Relaxed structures: Mg2Zn2S3Se

A uniaxial stress strained Mg2Zn2S3Se along [11-20]. Positive strain is tensile. The atoms and the rest of the lattice relaxed, so that the only stress is the imposed one.

Mg2Zn2S3Se (P3m1), relaxed in r2SCAN (our DFT code):
{"group": "P3m1", "cell": {"a": 3.964, "c": 12.908}, "sites": [["Mg", "1a", 0, 0, 0.2519], ["Mg", "1a", 0, 0, 0.7412], ["S", "1a", 0, 0, 0.4428], ["S", "1c", "2/3", "1/3", 0.1898], ["S", "1c", "2/3", "1/3", 0.6794], ["Se", "1a", 0, 0, 0.9418], ["Zn", "1c", "2/3", "1/3", 0.009], ["Zn", "1c", "2/3", "1/3", 0.4981]]}

Mg2Zn2S3Se (P3m1), relaxed in LDA (VASP):
{"group": "P3m1", "cell": {"a": 3.908, "c": 12.758}, "sites": [["Mg", "1a", 0, 0, 0.2524], ["Mg", "1a", 0, 0, 0.7416], ["S", "1a", 0, 0, 0.4435], ["S", "1c", "2/3", "1/3", 0.189], ["S", "1c", "2/3", "1/3", 0.6784], ["Se", "1a", 0, 0, 0.9422], ["Zn", "1c", "2/3", "1/3", 0.009], ["Zn", "1c", "2/3", "1/3", 0.4978]]}

Mg2Zn2S3Se (P3m1), relaxed in HSE12s (our DFT code):
{"group": "P3m1", "cell": {"a": 3.977, "c": 12.916}, "sites": [["Mg", "1a", 0, 0, 0.2518], ["Mg", "1a", 0, 0, 0.7408], ["S", "1a", 0, 0, 0.4423], ["S", "1c", "2/3", "1/3", 0.1908], ["S", "1c", "2/3", "1/3", 0.6802], ["Se", "1a", 0, 0, 0.9413], ["Zn", "1c", "2/3", "1/3", 0.0088], ["Zn", "1c", "2/3", "1/3", 0.4979]]}

Mg2Zn2S3Se (P3m1), -1% uniaxial strain along [11-20], relaxed in r2SCAN (our DFT code):
{"group": "Cm", "cell": {"a": 6.894, "b": 3.924, "c": 12.936, "beta": 90.04}, "sites": [["Mg", "2a", 0.0001, 0, 0.7478], ["Mg", "2a", 0.4997, 0.5, 0.2584], ["S", "2a", 0.0018, 0, 0.5574], ["S", "2a", 0.3311, 0, 0.3209], ["S", "2a", 0.3314, 0, 0.8105], ["Se", "2a", 0.0021, 0, 0.0584], ["Zn", "2a", 0.3335, 0, 0.9908], ["Zn", "2a", 0.3337, 0, 0.5017]]}

Mg2Zn2S3Se (P3m1), -1% uniaxial strain along [11-20], relaxed in PBEsol (our DFT code):
{"group": "Cm", "cell": {"a": 6.865, "b": 3.908, "c": 12.892, "beta": 90.05}, "sites": [["Mg", "2a", 0, 0, 0.7475], ["Mg", "2a", 0.4996, 0.5, 0.2584], ["S", "2a", 0.0019, 0, 0.5567], ["S", "2a", 0.3309, 0, 0.3217], ["S", "2a", 0.3313, 0, 0.8111], ["Se", "2a", 0.0023, 0, 0.0579], ["Zn", "2a", 0.3336, 0, 0.9907], ["Zn", "2a", 0.3337, 0, 0.502]]}

Mg2Zn2S3Se (P3m1), -1% uniaxial strain along [11-20], relaxed in LDA (VASP):
{"group": "Cm", "cell": {"a": 6.797, "b": 3.869, "c": 12.788, "beta": 90.05}, "sites": [["Mg", "2a", 0.0001, 0, 0.7473], ["Mg", "2a", 0.4996, 0.5, 0.2581], ["S", "2a", 0.0019, 0, 0.5567], ["S", "2a", 0.3309, 0, 0.3219], ["S", "2a", 0.3314, 0, 0.8113], ["Se", "2a", 0.0023, 0, 0.0581], ["Zn", "2a", 0.3336, 0, 0.9908], ["Zn", "2a", 0.3337, 0, 0.5019]]}

Mg2Zn2S3Se (P3m1), -1% uniaxial strain along [11-20], relaxed in HSE12s (our DFT code):
{"group": "Cm", "cell": {"a": 6.916, "b": 3.937, "c": 12.945, "beta": 90.04}, "sites": [["Mg", "2a", 0.0001, 0, 0.748], ["Mg", "2a", 0.4998, 0.5, 0.2588], ["S", "2a", 0.0017, 0, 0.5579], ["S", "2a", 0.3312, 0, 0.32], ["S", "2a", 0.3315, 0, 0.8095], ["Se", "2a", 0.002, 0, 0.0589], ["Zn", "2a", 0.3334, 0, 0.991], ["Zn", "2a", 0.3336, 0, 0.5019]]}

Mg2Zn2S3Se (P3m1), -1% uniaxial strain along [11-20], relaxed in HSE06 (our DFT code):
{"group": "Cm", "cell": {"a": 6.921, "b": 3.94, "c": 12.959, "beta": 90.04}, "sites": [["Mg", "2a", 0.0001, 0, 0.748], ["Mg", "2a", 0.4998, 0.5, 0.2587], ["S", "2a", 0.0017, 0, 0.5578], ["S", "2a", 0.3312, 0, 0.3202], ["S", "2a", 0.3315, 0, 0.8097], ["Se", "2a", 0.002, 0, 0.0588], ["Zn", "2a", 0.3334, 0, 0.9909], ["Zn", "2a", 0.3336, 0, 0.5018]]}

Mg2Zn2S3Se (P3m1), +1% uniaxial strain along [11-20], relaxed in r2SCAN (our DFT code):
{"group": "Cm", "cell": {"a": 6.837, "b": 4.004, "c": 12.879, "beta": 90.04}, "sites": [["Mg", "2a", 0, 0, 0.7484], ["Mg", "2a", 0.4997, 0.5, 0.2591], ["S", "2a", 0.0018, 0, 0.557], ["S", "2a", 0.1643, 0.5, 0.3203], ["S", "2a", 0.1647, 0.5, 0.8099], ["Se", "2a", 0.0021, 0, 0.058], ["Zn", "2a", 0.1669, 0.5, 0.9912], ["Zn", "2a", 0.1671, 0.5, 0.502]]}

Mg2Zn2S3Se (P3m1), +1% uniaxial strain along [11-20], relaxed in PBEsol (our DFT code):
{"group": "Cm", "cell": {"a": 6.808, "b": 3.987, "c": 12.832, "beta": 90.05}, "sites": [["Mg", "2a", 0.4995, 0.5, 0.2591], ["Mg", "2a", 0.5, 0.5, 0.7481], ["S", "2a", 0.002, 0, 0.5563], ["S", "2a", 0.1641, 0.5, 0.3211], ["S", "2a", 0.1646, 0.5, 0.8104], ["Se", "2a", 0.0023, 0, 0.0575], ["Zn", "2a", 0.167, 0.5, 0.9911], ["Zn", "2a", 0.1672, 0.5, 0.5024]]}

Mg2Zn2S3Se (P3m1), +1% uniaxial strain along [11-20], relaxed in LDA (VASP):
{"group": "Cm", "cell": {"a": 6.739, "b": 3.947, "c": 12.728, "beta": 90.05}, "sites": [["Mg", "2a", 0, 0, 0.7479], ["Mg", "2a", 0.4995, 0.5, 0.2588], ["S", "2a", 0.0019, 0, 0.5563], ["S", "2a", 0.1641, 0.5, 0.3213], ["S", "2a", 0.1646, 0.5, 0.8107], ["Se", "2a", 0.0024, 0, 0.0576], ["Zn", "2a", 0.167, 0.5, 0.5023], ["Zn", "2a", 0.1671, 0.5, 0.9912]]}

Mg2Zn2S3Se (P3m1), +1% uniaxial strain along [11-20], relaxed in HSE12s (our DFT code):
{"group": "Cm", "cell": {"a": 6.861, "b": 4.017, "c": 12.886, "beta": 90.04}, "sites": [["Mg", "2a", 0.0001, 0, 0.7485], ["Mg", "2a", 0.4998, 0.5, 0.2595], ["S", "2a", 0.0017, 0, 0.5575], ["S", "2a", 0.1645, 0.5, 0.3195], ["S", "2a", 0.1648, 0.5, 0.8089], ["Se", "2a", 0.0021, 0, 0.0584], ["Zn", "2a", 0.1668, 0.5, 0.9914], ["Zn", "2a", 0.167, 0.5, 0.5022]]}

Mg2Zn2S3Se (P3m1), +1% uniaxial strain along [11-20], relaxed in HSE06 (our DFT code):
{"group": "Cm", "cell": {"a": 6.865, "b": 4.02, "c": 12.9, "beta": 90.04}, "sites": [["Mg", "2a", 0.0001, 0, 0.7485], ["Mg", "2a", 0.4997, 0.5, 0.2594], ["S", "2a", 0.0017, 0, 0.5574], ["S", "2a", 0.1644, 0.5, 0.3197], ["S", "2a", 0.1648, 0.5, 0.8091], ["Se", "2a", 0.0021, 0, 0.0583], ["Zn", "2a", 0.1669, 0.5, 0.9914], ["Zn", "2a", 0.167, 0.5, 0.5022]]}

Mg2Zn2S3Se (P3m1), +2% uniaxial strain along [11-20], relaxed in r2SCAN (our DFT code):
{"group": "Cm", "cell": {"a": 6.808, "b": 4.043, "c": 12.849, "beta": 90.09}, "sites": [["Mg", "2a", 0, 0, 0.7487], ["Mg", "2a", 0.4993, 0.5, 0.2594], ["S", "2a", 0.0037, 0, 0.5568], ["S", "2a", 0.1619, 0.5, 0.32], ["S", "2a", 0.1626, 0.5, 0.8096], ["Se", "2a", 0.0044, 0, 0.0578], ["Zn", "2a", 0.1672, 0.5, 0.9914], ["Zn", "2a", 0.1675, 0.5, 0.5022]]}

Mg2Zn2S3Se (P3m1), +2% uniaxial strain along [11-20], relaxed in PBEsol (our DFT code):
{"group": "Cm", "cell": {"a": 6.778, "b": 4.026, "c": 12.8, "beta": 90.1}, "sites": [["Mg", "2a", 0.499, 0.5, 0.2595], ["Mg", "2a", 0.4999, 0.5, 0.7484], ["S", "2a", 0.004, 0, 0.5561], ["S", "2a", 0.1615, 0.5, 0.3208], ["S", "2a", 0.1624, 0.5, 0.8101], ["Se", "2a", 0.0047, 0, 0.0573], ["Zn", "2a", 0.1674, 0.5, 0.9914], ["Zn", "2a", 0.1677, 0.5, 0.5025]]}

Mg2Zn2S3Se (P3m1), +2% uniaxial strain along [11-20], relaxed in LDA (VASP):
{"group": "Cm", "cell": {"a": 6.709, "b": 3.986, "c": 12.696, "beta": 90.1}, "sites": [["Mg", "2a", 0.499, 0.5, 0.2591], ["Mg", "2a", 0.5, 0.5, 0.7482], ["S", "2a", 0.004, 0, 0.5561], ["S", "2a", 0.1614, 0.5, 0.321], ["S", "2a", 0.1624, 0.5, 0.8103], ["Se", "2a", 0.0049, 0, 0.0574], ["Zn", "2a", 0.1675, 0.5, 0.9914], ["Zn", "2a", 0.1676, 0.5, 0.5025]]}

Mg2Zn2S3Se (P3m1), +2% uniaxial strain along [11-20], relaxed in HSE12s (our DFT code):
{"group": "Cm", "cell": {"a": 6.832, "b": 4.057, "c": 12.855, "beta": 90.08}, "sites": [["Mg", "2a", 0.0002, 0, 0.7488], ["Mg", "2a", 0.4995, 0.5, 0.2599], ["S", "2a", 0.0035, 0, 0.5573], ["S", "2a", 0.1622, 0.5, 0.3192], ["S", "2a", 0.1629, 0.5, 0.8086], ["Se", "2a", 0.0042, 0, 0.0582], ["Zn", "2a", 0.167, 0.5, 0.9916], ["Zn", "2a", 0.1673, 0.5, 0.5024]]}

Mg2Zn2S3Se (P3m1), +2% uniaxial strain along [11-20], relaxed in HSE06 (our DFT code):
{"group": "Cm", "cell": {"a": 6.836, "b": 4.059, "c": 12.869, "beta": 90.09}, "sites": [["Mg", "2a", 0.0001, 0, 0.7488], ["Mg", "2a", 0.4994, 0.5, 0.2598], ["S", "2a", 0.0035, 0, 0.5572], ["S", "2a", 0.1621, 0.5, 0.3194], ["S", "2a", 0.1628, 0.5, 0.8088], ["Se", "2a", 0.0043, 0, 0.0581], ["Zn", "2a", 0.1671, 0.5, 0.9916], ["Zn", "2a", 0.1674, 0.5, 0.5023]]}

Mg2Zn2S3Se (P3m1), +2% uniaxial strain along [11-20], other dimensions held, relaxed in r2SCAN (our DFT code):
{"group": "Cm", "cell": {"a": 6.866, "b": 4.043, "c": 12.908, "beta": 90.0}, "sites": [["Mg", "2a", 0.0001, 0, 0.2512], ["Mg", "2a", 0.4997, 0.5, 0.7405], ["S", "2a", 0.0024, 0, 0.4431], ["S", "2a", 0.1635, 0.5, 0.6799], ["S", "2a", 0.1639, 0.5, 0.1903], ["Se", "2a", 0.0028, 0, 0.9423], ["Zn", "2a", 0.1669, 0.5, 0.0086], ["Zn", "2a", 0.1673, 0.5, 0.498]]}

Mg2Zn2S3Se (P3m1), +2% uniaxial strain along [11-20], other dimensions held, relaxed in PBEsol (our DFT code):
{"group": "Cm", "cell": {"a": 6.837, "b": 4.026, "c": 12.863, "beta": 90.0}, "sites": [["Mg", "2a", 0.0001, 0, 0.2515], ["Mg", "2a", 0.4996, 0.5, 0.7405], ["S", "2a", 0.0025, 0, 0.4439], ["S", "2a", 0.1633, 0.5, 0.6791], ["S", "2a", 0.1638, 0.5, 0.1898], ["Se", "2a", 0.0029, 0, 0.9429], ["Zn", "2a", 0.1671, 0.5, 0.0087], ["Zn", "2a", 0.1674, 0.5, 0.4976]]}

Mg2Zn2S3Se (P3m1), +2% uniaxial strain along [11-20], other dimensions held, relaxed in LDA (VASP):
{"group": "Cm", "cell": {"a": 6.768, "b": 3.986, "c": 12.757, "beta": 90.0}, "sites": [["Mg", "2a", 0.0002, 0, 0.2517], ["Mg", "2a", 0.4996, 0.5, 0.7408], ["S", "2a", 0.0025, 0, 0.4439], ["S", "2a", 0.1633, 0.5, 0.679], ["S", "2a", 0.1638, 0.5, 0.1895], ["Se", "2a", 0.003, 0, 0.9427], ["Zn", "2a", 0.1671, 0.5, 0.0087], ["Zn", "2a", 0.1672, 0.5, 0.4976]]}

Mg2Zn2S3Se (P3m1), +2% uniaxial strain along [11-20], other dimensions held, relaxed in HSE12s (our DFT code):
{"group": "Cm", "cell": {"a": 6.889, "b": 4.057, "c": 12.916, "beta": 90.0}, "sites": [["Mg", "2a", 0.0001, 0, 0.2512], ["Mg", "2a", 0.4998, 0.5, 0.7401], ["S", "2a", 0.0023, 0, 0.4426], ["S", "2a", 0.1637, 0.5, 0.6807], ["S", "2a", 0.164, 0.5, 0.1913], ["Se", "2a", 0.0027, 0, 0.9419], ["Zn", "2a", 0.1668, 0.5, 0.0084], ["Zn", "2a", 0.1672, 0.5, 0.4977]]}

Mg2Zn2S3Se (P3m1), +2% uniaxial strain along [11-20], other dimensions held, relaxed in HSE06 (our DFT code):
{"group": "Cm", "cell": {"a": 6.893, "b": 4.059, "c": 12.93, "beta": 90.0}, "sites": [["Mg", "2a", 0.0001, 0, 0.2511], ["Mg", "2a", 0.4998, 0.5, 0.7402], ["S", "2a", 0.0023, 0, 0.4428], ["S", "2a", 0.1636, 0.5, 0.6805], ["S", "2a", 0.164, 0.5, 0.191], ["Se", "2a", 0.0027, 0, 0.942], ["Zn", "2a", 0.1669, 0.5, 0.0085], ["Zn", "2a", 0.1673, 0.5, 0.4978]]}
